Relaxed structures: AlSCl

In AlSCl, a fraction x of the S atoms was replaced by Se. Every composition used one cell of 12 atoms with 4 of these sites, and the atoms and the lattice relaxed.

AlSCl (P-1), relaxed in HSE06+D3 (VASP):
{"group": "P-1", "cell": {"a": 3.651, "b": 6.617, "c": 7.203, "alpha": 114.61, "beta": 104.68, "gamma": 90.0}, "sites": [["Al", "2i", 0.1756, 0.0474, 0.3511], ["Cl", "2i", 0.116, 0.2879, 0.2317], ["S", "2i", 0.3586, 0.1805, 0.7172]]}

AlSCl (started in P-1), relaxed in rVV10 (our DFT code):
{"group": "C2/m", "cell": {"a": 13.618, "b": 3.685, "c": 6.435, "beta": 117.76}, "sites": [["Al", "4i", 0.1721, 0, 0.2992], ["Cl", "4i", 0.116, 0, 0.9318], ["S", "4i", 0.1346, 0.5, 0.4653]]}

AlSCl (started in P-1), relaxed in r2SCAN+D3(BJ) (our DFT code):
{"group": "C2/m", "cell": {"a": 13.659, "b": 3.651, "c": 6.466, "beta": 117.93}, "sites": [["Al", "4i", 0.1731, 0, 0.0443], ["Cl", "4i", 0.1165, 0, 0.2947], ["S", "4i", 0.1359, 0.5, 0.8076]]}

Al4SeS3Cl4 (P1), relaxed in rVV10 (our DFT code):
12
Lattice="-4.0911 1.8532 -5.5289 -6.916 -1.8651 0.3119 0.0064 7.4368 0.0032" pbc="T T T"
Al -8.735 3.709 -5.074
Al -8.759 7.429 -5.042
S -6.507 3.711 -4.344
Se -6.441 7.422 -4.159
Cl -3.363 1.874 -3.871
Cl -3.29 5.563 -3.862
Cl -7.689 1.851 -1.379
Cl -7.692 5.565 -1.384
S -4.496 -0.012 -0.902
S -4.504 3.726 -0.903
Al -2.26 0.012 -0.178
Al -2.266 3.699 -0.185

Al4SeS3Cl4 (P1), relaxed in r2SCAN+D3(BJ) (our DFT code):
12
Lattice="-4.0924 1.8354 -5.5911 -6.8944 -1.8456 0.2983 0.0056 7.3622 0.0027" pbc="T T T"
Al -8.705 3.673 -5.147
Al -8.728 7.356 -5.12
S -6.506 3.674 -4.415
Se -6.446 7.35 -4.246
Cl -3.338 1.853 -3.953
Cl -3.269 5.509 -3.941
Cl -7.695 1.831 -1.375
Cl -7.698 5.514 -1.381
S -4.476 -0.01 -0.901
S -4.482 3.688 -0.901
Al -2.27 0.012 -0.177
Al -2.275 3.662 -0.182

Al2SeSCl2 (P-1), relaxed in rVV10 (our DFT code):
{"group": "P-1", "cell": {"a": 7.164, "b": 7.231, "c": 7.507, "alpha": 105.22, "beta": 104.93, "gamma": 116.93}, "sites": [["Al", "2i", 0.046, 0.6985, 0.6841], ["Al", "2i", 0.0529, 0.7054, 0.1925], ["Cl", "2i", 0.298, 0.069, 0.3449], ["Cl", "2i", 0.3017, 0.0593, 0.8392], ["S", "2i", 0.1864, 0.4603, 0.6624], ["Se", "2i", 0.219, 0.4686, 0.169]]}

Al2SeSCl2 (P-1), relaxed in r2SCAN+D3(BJ) (our DFT code):
{"group": "P-1", "cell": {"a": 7.204, "b": 7.213, "c": 7.426, "alpha": 104.7, "beta": 105.09, "gamma": 116.93}, "sites": [["Al", "2i", 0.2983, 0.9494, 0.3091], ["Al", "2i", 0.3044, 0.9548, 0.8168], ["Cl", "2i", 0.0526, 0.2956, 0.3358], ["Cl", "2i", 0.0612, 0.2913, 0.841], ["S", "2i", 0.46, 0.1837, 0.1615], ["Se", "2i", 0.4676, 0.2131, 0.6677]]}

Al2SeSCl2 (P-1), relaxed in LDA (CP2K):
{"group": "P-1", "cell": {"a": 6.966, "b": 6.984, "c": 7.325, "alpha": 104.97, "beta": 105.41, "gamma": 115.98}, "sites": [["Al", "2i", 0.2952, 0.9564, 0.3101], ["Al", "2i", 0.3019, 0.9625, 0.818], ["Cl", "2i", 0.063, 0.2973, 0.3384], ["Cl", "2i", 0.0732, 0.2912, 0.8449], ["S", "2i", 0.4674, 0.1955, 0.1665], ["Se", "2i", 0.4766, 0.2264, 0.673]]}

Al4Se3SCl4 (P1), relaxed in rVV10 (our DFT code):
12
Lattice="-4.1781 1.8892 -5.6217 -7.022 -1.9017 0.2874 0.0065 7.5829 0.0037" pbc="T T T"
Al -8.905 3.762 -5.141
Al -8.89 7.595 -5.127
Se -6.569 3.79 -4.305
Se -6.55 7.564 -4.298
Cl -3.391 1.9 -3.933
Cl -3.383 5.677 -3.927
Cl -7.792 1.872 -1.436
Cl -7.871 5.687 -1.45
Se -4.632 3.795 -1.051
S -4.573 -0.005 -0.877
Al -2.32 -0.003 -0.205
Al -2.284 3.789 -0.232

Al4Se3SCl4 (P1), relaxed in r2SCAN+D3(BJ) (our DFT code):
12
Lattice="-4.1777 1.8683 -5.6816 -7.0044 -1.8785 0.2786 0.0055 7.4943 0.0029" pbc="T T T"
Al -8.873 3.721 -5.214
Al -8.861 7.507 -5.204
Se -6.574 3.747 -4.381
Se -6.56 7.478 -4.377
Cl -3.362 1.879 -4.019
Cl -3.355 5.611 -4.011
Cl -7.808 1.854 -1.42
Cl -7.882 5.62 -1.435
Se -4.606 3.749 -1.039
S -4.55 -0.004 -0.877
Al -2.33 -0.002 -0.199
Al -2.297 3.744 -0.222

AlSeCl (P-1), relaxed in HSE06+D3 (VASP):
{"group": "P-1", "cell": {"a": 3.786, "b": 6.77, "c": 7.429, "alpha": 65.05, "beta": 75.24, "gamma": 89.99}, "sites": [["Al", "2i", 0.1773, 0.0532, 0.6455], ["Cl", "2i", 0.1191, 0.2882, 0.7614], ["Se", "2i", 0.3654, 0.194, 0.2691]]}

AlSeCl (started in P-1), relaxed in rVV10 (our DFT code):
{"group": "C2/m", "cell": {"a": 14.121, "b": 3.83, "c": 6.579, "beta": 117.74}, "sites": [["Al", "4i", 0.1749, 0, 0.295], ["Cl", "4i", 0.1183, 0, 0.9339], ["Se", "4i", 0.1277, 0.5, 0.4632]]}

AlSeCl (started in P-1), relaxed in r2SCAN+D3(BJ) (our DFT code):
{"group": "C2/m", "cell": {"a": 14.096, "b": 3.782, "c": 6.62, "beta": 117.47}, "sites": [["Al", "4i", 0.1756, 0, 0.0522], ["Cl", "4i", 0.1189, 0, 0.2951], ["Se", "4i", 0.1298, 0.5, 0.7964]]}

AlSeCl (started in P-1), relaxed in LDA (CP2K):
{"group": "C2/m", "cell": {"a": 13.69, "b": 3.736, "c": 6.466, "beta": 117.34}, "sites": [["Al", "4i", 0.1721, 0, 0.0485], ["Cl", "4i", 0.1137, 0, 0.2974], ["Se", "4i", 0.1282, 0.5, 0.7866]]}
